Relaxed structures: YNbO4

In YNbO4, every Y atom was replaced by Sc, La or Lu. Each began in the structure of YNbO4, and the atoms and the lattice relaxed within its symmetry.

ScNbO4 (Cmmm), held on the lattice of YNbO4, relaxed in PBE (VASP):
{"group": "Cmmm", "cell": {"a": 6.946, "b": 7.175, "c": 3.243}, "sites": [["Nb", "2c", 0, 0.5, 0.5], ["O", "4h", 0.2082, 0, 0.5], ["O", "4i", 0, 0.3204, 0], ["Sc", "2a", 0, 0, 0]]}
